Relaxed structures: BSi2P

In BSi2P, one P atom in 16 was replaced by As, Sn or Sb. All runs used one cell of 64 atoms, in which the atoms and the lattice relaxed.

BSi2P (I-42d), relaxed in r2SCAN+D3(BJ)-ATM:
{"group": "I-42d", "cell": {"a": 4.951, "c": 9.828}, "sites": [["B", "4a", 0, 0, 0], ["P", "4b", 0, 0, 0.5], ["Si", "8d", 0.201, 0.25, 0.125]]}

As substituting for P in BSi2P (I-42d), 1 in 16, relaxed in r2SCAN:
{"group": "I-4", "cell": {"a": 9.948, "c": 19.744}, "sites": [["As", "2d", 0, 0.5, 0.75], ["B", "2a", 0, 0, 0], ["B", "2b", 0, 0, 0.5], ["B", "4f", 0, 0.5, 0], ["B", "8g", 0.0001, 0.75, 0.3751], ["B", "8g", 0.0002, 0.2487, 0.8755], ["B", "8g", 0.2488, 0.251, 0.2501], ["P", "2c", 0, 0.5, 0.25], ["P", "4e", 0, 0, 0.25], ["P", "8g", 0.0001, 0.2502, 0.125], ["P", "8g", 0.0003, 0.7507, 0.6246], ["P", "8g", 0.2498, 0.2501, 0.5], ["Si", "8g", 0.1001, 0.125, 0.4377], ["Si", "8g", 0.1004, 0.625, 0.9375], ["Si", "8g", 0.1007, 0.6251, 0.4375], ["Si", "8g", 0.1008, 0.1242, 0.9378], ["Si", "8g", 0.1242, 0.3511, 0.3125], ["Si", "8g", 0.1249, 0.8506, 0.3125], ["Si", "8g", 0.125, 0.8508, 0.8125], ["Si", "8g", 0.1283, 0.3468, 0.8142]]}

As substituting for P in BSi2P (I-42d), 1 in 16, relaxed in PBEsol:
{"group": "I-4", "cell": {"a": 9.925, "c": 19.694}, "sites": [["As", "2a", 0, 0, 0], ["B", "2c", 0, 0.5, 0.25], ["B", "2d", 0, 0.5, 0.75], ["B", "4e", 0, 0, 0.25], ["B", "8g", 0.0001, 0.7487, 0.1256], ["B", "8g", 0.0002, 0.2501, 0.6251], ["B", "8g", 0.2488, 0.7511, 0.5], ["P", "2b", 0, 0, 0.5], ["P", "4f", 0, 0.5, 0.5], ["P", "8g", 0.0001, 0.7502, 0.375], ["P", "8g", 0.0003, 0.2507, 0.8746], ["P", "8g", 0.2498, 0.7501, 0.75], ["Si", "8g", 0.0996, 0.625, 0.6877], ["Si", "8g", 0.0999, 0.125, 0.1875], ["Si", "8g", 0.1002, 0.1251, 0.6875], ["Si", "8g", 0.1004, 0.6241, 0.1878], ["Si", "8g", 0.1241, 0.8506, 0.5625], ["Si", "8g", 0.125, 0.3501, 0.5625], ["Si", "8g", 0.125, 0.3503, 0.0625], ["Si", "8g", 0.1285, 0.8461, 0.0643]]}

As substituting for P in BSi2P (I-42d), 1 in 16, relaxed in r2SCAN+D3(BJ)-ATM:
{"group": "I-4", "cell": {"a": 9.916, "c": 19.679}, "sites": [["As", "2d", 0, 0.5, 0.75], ["B", "2a", 0, 0, 0], ["B", "2b", 0, 0, 0.5], ["B", "4f", 0, 0.5, 0], ["B", "8g", 0.0001, 0.75, 0.3751], ["B", "8g", 0.0002, 0.2487, 0.8755], ["B", "8g", 0.2488, 0.251, 0.25], ["P", "2c", 0, 0.5, 0.25], ["P", "4e", 0, 0, 0.25], ["P", "8g", 0.0001, 0.2502, 0.125], ["P", "8g", 0.0003, 0.7507, 0.6246], ["P", "8g", 0.2498, 0.2501, 0.5], ["Si", "8g", 0.1, 0.125, 0.4377], ["Si", "8g", 0.1003, 0.625, 0.9375], ["Si", "8g", 0.1006, 0.6251, 0.4375], ["Si", "8g", 0.1007, 0.1242, 0.9378], ["Si", "8g", 0.1242, 0.351, 0.3125], ["Si", "8g", 0.1249, 0.8505, 0.3125], ["Si", "8g", 0.125, 0.8507, 0.8125], ["Si", "8g", 0.1283, 0.3468, 0.8142]]}

Sn substituting for P in BSi2P (I-42d), 1 in 16, relaxed in r2SCAN:
{"group": "I-4", "cell": {"a": 9.963, "c": 19.87}, "sites": [["B", "2c", 0, 0.5, 0.25], ["B", "2d", 0, 0.5, 0.75], ["B", "4e", 0, 0, 0.2501], ["B", "8g", 0.0001, 0.2505, 0.6251], ["B", "8g", 0.0006, 0.7452, 0.1271], ["B", "8g", 0.2467, 0.753, 0.4996], ["P", "2b", 0, 0, 0.5], ["P", "4f", 0, 0.5, 0.5001], ["P", "8g", 0.0002, 0.2493, 0.3752], ["P", "8g", 0.0018, 0.252, 0.8737], ["P", "8g", 0.2495, 0.7501, 0.7501], ["Si", "8g", 0.099, 0.6245, 0.6883], ["Si", "8g", 0.1002, 0.1252, 0.1874], ["Si", "8g", 0.1007, 0.1253, 0.6874], ["Si", "8g", 0.1013, 0.6222, 0.1888], ["Si", "8g", 0.123, 0.8514, 0.5623], ["Si", "8g", 0.1248, 0.3512, 0.0626], ["Si", "8g", 0.125, 0.3512, 0.5626], ["Si", "8g", 0.1339, 0.8402, 0.0676], ["Sn", "2a", 0, 0, 0]]}

Sn substituting for P in BSi2P (I-42d), 1 in 16, relaxed in PBEsol:
{"group": "I-4", "cell": {"a": 9.936, "c": 19.818}, "sites": [["B", "2a", 0, 0, 0], ["B", "2b", 0, 0, 0.5], ["B", "4f", 0, 0.5, 0], ["B", "8g", 0.0001, 0.7506, 0.3752], ["B", "8g", 0.0005, 0.2451, 0.8772], ["B", "8g", 0.2467, 0.2529, 0.2495], ["P", "2c", 0, 0.5, 0.25], ["P", "4e", 0, 0, 0.2501], ["P", "8g", 0.0003, 0.7492, 0.1253], ["P", "8g", 0.0018, 0.752, 0.6238], ["P", "8g", 0.2494, 0.2501, 0.5002], ["Si", "8g", 0.0984, 0.1245, 0.4383], ["Si", "8g", 0.0997, 0.6252, 0.9373], ["Si", "8g", 0.1002, 0.6252, 0.4374], ["Si", "8g", 0.1011, 0.122, 0.9388], ["Si", "8g", 0.1229, 0.3507, 0.3123], ["Si", "8g", 0.1247, 0.8506, 0.8126], ["Si", "8g", 0.1251, 0.8507, 0.3126], ["Si", "8g", 0.1343, 0.3391, 0.8178], ["Sn", "2d", 0, 0.5, 0.75]]}

Sn substituting for P in BSi2P (I-42d), 1 in 16, relaxed in r2SCAN+D3(BJ)-ATM:
{"group": "I-4", "cell": {"a": 9.93, "c": 19.805}, "sites": [["B", "2a", 0, 0, 0], ["B", "2b", 0, 0, 0.5], ["B", "4f", 0, 0.5, 0.0001], ["B", "8g", 0.0001, 0.7505, 0.3752], ["B", "8g", 0.0005, 0.2452, 0.8771], ["B", "8g", 0.2466, 0.253, 0.2495], ["P", "2c", 0, 0.5, 0.25], ["P", "4e", 0, 0, 0.2501], ["P", "8g", 0.0002, 0.7493, 0.1252], ["P", "8g", 0.0018, 0.752, 0.6237], ["P", "8g", 0.2495, 0.2501, 0.5001], ["Si", "8g", 0.0989, 0.1245, 0.4383], ["Si", "8g", 0.1002, 0.6252, 0.9374], ["Si", "8g", 0.1007, 0.6253, 0.4374], ["Si", "8g", 0.1013, 0.1221, 0.9388], ["Si", "8g", 0.123, 0.3513, 0.3123], ["Si", "8g", 0.1248, 0.8511, 0.8126], ["Si", "8g", 0.125, 0.8511, 0.3126], ["Si", "8g", 0.134, 0.3401, 0.8177], ["Sn", "2d", 0, 0.5, 0.75]]}

Sb substituting for P in BSi2P (I-42d), 1 in 16, relaxed in r2SCAN:
{"group": "I-4", "cell": {"a": 9.98, "c": 19.798}, "sites": [["B", "2c", 0, 0.5, 0.25], ["B", "2d", 0, 0.5, 0.75], ["B", "4e", 0, 0, 0.2501], ["B", "8g", 0.0003, 0.7461, 0.1266], ["B", "8g", 0.0004, 0.2501, 0.6252], ["B", "8g", 0.2464, 0.7531, 0.5001], ["P", "2b", 0, 0, 0.5], ["P", "4f", 0, 0.5, 0.5001], ["P", "8g", 0.0002, 0.7507, 0.3751], ["P", "8g", 0.0008, 0.2522, 0.8738], ["P", "8g", 0.2496, 0.7503, 0.7501], ["Sb", "2a", 0, 0, 0], ["Si", "8g", 0.0991, 0.6249, 0.6881], ["Si", "8g", 0.1002, 0.1252, 0.1876], ["Si", "8g", 0.1009, 0.1252, 0.6876], ["Si", "8g", 0.1011, 0.6225, 0.1884], ["Si", "8g", 0.1226, 0.8521, 0.5623], ["Si", "8g", 0.1248, 0.3506, 0.5624], ["Si", "8g", 0.125, 0.3513, 0.0625], ["Si", "8g", 0.135, 0.8397, 0.0676]]}

Sb substituting for P in BSi2P (I-42d), 1 in 16, relaxed in PBEsol:
{"group": "I-4", "cell": {"a": 9.955, "c": 19.744}, "sites": [["B", "2c", 0, 0.5, 0.25], ["B", "2d", 0, 0.5, 0.75], ["B", "4e", 0, 0, 0.25], ["B", "8g", 0.0002, 0.746, 0.1267], ["B", "8g", 0.0004, 0.2501, 0.6252], ["B", "8g", 0.2463, 0.7531, 0.5], ["P", "2b", 0, 0, 0.5], ["P", "4f", 0, 0.5, 0.5001], ["P", "8g", 0.0001, 0.7507, 0.3751], ["P", "8g", 0.0008, 0.2522, 0.8738], ["P", "8g", 0.2496, 0.7502, 0.7501], ["Sb", "2a", 0, 0, 0], ["Si", "8g", 0.0985, 0.6249, 0.6881], ["Si", "8g", 0.0997, 0.1252, 0.1875], ["Si", "8g", 0.1004, 0.1252, 0.6876], ["Si", "8g", 0.1008, 0.6224, 0.1884], ["Si", "8g", 0.1225, 0.8516, 0.5623], ["Si", "8g", 0.1248, 0.3502, 0.5624], ["Si", "8g", 0.125, 0.3507, 0.0625], ["Si", "8g", 0.1353, 0.8388, 0.0678]]}

Sb substituting for P in BSi2P (I-42d), 1 in 16, relaxed in r2SCAN+D3(BJ)-ATM:
{"group": "I-4", "cell": {"a": 9.947, "c": 19.732}, "sites": [["B", "2c", 0, 0.5, 0.25], ["B", "2d", 0, 0.5, 0.75], ["B", "4e", 0, 0, 0.25], ["B", "8g", 0.0003, 0.7461, 0.1266], ["B", "8g", 0.0004, 0.2501, 0.6252], ["B", "8g", 0.2463, 0.7531, 0.5], ["P", "2b", 0, 0, 0.5], ["P", "4f", 0, 0.5, 0.5001], ["P", "8g", 0.0001, 0.7507, 0.3751], ["P", "8g", 0.0008, 0.2522, 0.8738], ["P", "8g", 0.2496, 0.7503, 0.7501], ["Sb", "2a", 0, 0, 0], ["Si", "8g", 0.099, 0.6249, 0.6881], ["Si", "8g", 0.1001, 0.1252, 0.1876], ["Si", "8g", 0.1008, 0.1252, 0.6876], ["Si", "8g", 0.1011, 0.6225, 0.1884], ["Si", "8g", 0.1226, 0.852, 0.5623], ["Si", "8g", 0.1248, 0.3506, 0.5624], ["Si", "8g", 0.125, 0.3513, 0.0625], ["Si", "8g", 0.135, 0.8396, 0.0676]]}
